Relaxed structures: MnPd

Biaxial strain was applied to MnPd in the (001) plane. Positive strain is tensile. The atoms and the rest of the lattice relaxed, so that the only stress is the imposed one.

MnPd (Pm-3m), spin-polarized, not the ground state, relaxed in TM (VASP):
{"group": "Pm-3m", "cell": {"a": 3.084}, "sites": [["Mn", "1a", 0, 0, 0], ["Pd", "1b", 0.5, 0.5, 0.5]]}

MnPd (Pm-3m), -2.4% biaxial strain in the (001) plane, spin-polarized, not the ground state, relaxed in r2SCAN (our DFT code):
{"group": "P4/mmm", "cell": {"a": 3.036, "c": 3.281}, "sites": [["Mn", "1a", 0, 0, 0], ["Pd", "1d", 0.5, 0.5, 0.5]]}

MnPd (Pm-3m), -2.4% biaxial strain in the (001) plane, spin-polarized, not the ground state, relaxed in TM (VASP):
{"group": "P4/mmm", "cell": {"a": 3.01, "c": 3.249}, "sites": [["Mn", "1a", 0, 0, 0], ["Pd", "1d", 0.5, 0.5, 0.5]]}

MnPd (Pm-3m), -1.2% biaxial strain in the (001) plane, spin-polarized, not the ground state, relaxed in r2SCAN (our DFT code):
{"group": "P4/mmm", "cell": {"a": 3.073, "c": 3.209}, "sites": [["Mn", "1a", 0, 0, 0], ["Pd", "1d", 0.5, 0.5, 0.5]]}

MnPd (Pm-3m), -1.2% biaxial strain in the (001) plane, spin-polarized, not the ground state, relaxed in TM (VASP):
{"group": "P4/mmm", "cell": {"a": 3.047, "c": 3.164}, "sites": [["Mn", "1a", 0, 0, 0], ["Pd", "1d", 0.5, 0.5, 0.5]]}

MnPd (Pm-3m), +1.2% biaxial strain in the (001) plane, spin-polarized, not the ground state, relaxed in r2SCAN (our DFT code):
{"group": "P4/mmm", "cell": {"a": 3.148, "c": 3.016}, "sites": [["Mn", "1a", 0, 0, 0], ["Pd", "1d", 0.5, 0.5, 0.5]]}

MnPd (Pm-3m), +1.2% biaxial strain in the (001) plane, spin-polarized, not the ground state, relaxed in TM (VASP):
{"group": "P4/mmm", "cell": {"a": 3.121, "c": 2.99}, "sites": [["Mn", "1a", 0, 0, 0], ["Pd", "1d", 0.5, 0.5, 0.5]]}

MnPd (Pm-3m), +2.4% biaxial strain in the (001) plane, spin-polarized, not the ground state, relaxed in r2SCAN (our DFT code):
{"group": "P4/mmm", "cell": {"a": 3.185, "c": 2.982}, "sites": [["Mn", "1a", 0, 0, 0], ["Pd", "1d", 0.5, 0.5, 0.5]]}

MnPd (Pm-3m), +2.4% biaxial strain in the (001) plane, spin-polarized, not the ground state, relaxed in TM (VASP):
{"group": "P4/mmm", "cell": {"a": 3.158, "c": 2.955}, "sites": [["Mn", "1a", 0, 0, 0], ["Pd", "1d", 0.5, 0.5, 0.5]]}

MnPd (Pm-3m), +2.4% biaxial strain in the (001) plane, other dimensions held, spin-polarized, not the ground state, relaxed in r2SCAN (our DFT code):
{"group": "P4/mmm", "cell": {"a": 3.185, "c": 3.111}, "sites": [["Mn", "1a", 0, 0, 0], ["Pd", "1d", 0.5, 0.5, 0.5]]}

MnPd (Pm-3m), +2.4% biaxial strain in the (001) plane, other dimensions held, spin-polarized, not the ground state, relaxed in TM (VASP):
{"group": "P4/mmm", "cell": {"a": 3.158, "c": 3.084}, "sites": [["Mn", "1a", 0, 0, 0], ["Pd", "1d", 0.5, 0.5, 0.5]]}
